Computed properties of Zr4Pd2Bi5Sb (Fmm2)

Zr4Pd2Bi5Sb was derived from Zr2PdSb3 (P-4m2) by replacing 83.3% of the Sb by Bi in an ordered pattern.

Structure relaxed by r2SCAN in a DFT program. Also run on that structure: the hybrid HSE06. Relaxed separately: PBEsol and the machine-learned potential PET-OMat-S.

Computing times, on virtual CPUs of a shared AMD EPYC server
Method | k-points | One run
r2SCAN | 6×6×6 | 2.5 min on 2 CPUs
PBEsol | 6×6×6 | 3.1 min on 1 CPU
HSE06 | 6×6×6 | 3.5 min on 12 CPUs
PET-OMat-S | n/a | under 1 s on 1 CPU
One run is the wall time to compute the 12-atom cell from scratch, at fixed geometry with those k-points, plus any analysis of its bands, orbitals and charges, which differs between methods.

HSE06 tends to make a metal's bands too wide and its moments too large, so a GGA is often nearer to measurement. The density of states is a broadened average over interpolated bands, and can be 20% or more from the value at the Fermi level itself.

The crystal is orthorhombic (Fmm2). Its primitive cell in extended XYZ format, in Å:
12
Lattice="-4.0679 4.0562 0 -4.0679 -4.0562 0 4.0679 0 8.7264" pbc="T T T"
Zr -4.068 -2.028 2.266
Zr -4.068 2.028 2.266
Zr 2.034 0 6.491
Zr -2.034 0 6.441
Pd -4.071 0 8.712
Pd 0.003 0 8.712
Bi -6.102 2.017 0.007
Bi -6.102 -2.017 0.007
Bi 0 2.028 5.447
Bi 0 -2.028 5.447
Bi -6.102 0 3.292
Sb -2.034 0 3.269

Method | Formation energy (eV/atom) | Volume per atom (Å³) | Bulk modulus (GPa) | Density of states within 0.4 eV of E_F (states/eV per atom)
r2SCAN | −0.429 | 24.00 | n/a | 0.54
HSE06 | n/a | n/a | n/a | 0.45
PBEsol | −0.422 | 23.23 | n/a | 0.60
PET-OMat-S | −0.351 | 24.29 | 91 | n/a

It has no band gap in r2SCAN, and the states at the Fermi level are mainly Zr d and Bi p. It has none in HSE06 either.

At 0 K, PET-OMat-S finds no imaginary vibration in a supercell of 48 atoms. Its r2SCAN energy of mixing from Zr2PdSb3 and Zr2PdBi3 in the P-4m2 structure is +10 meV/atom.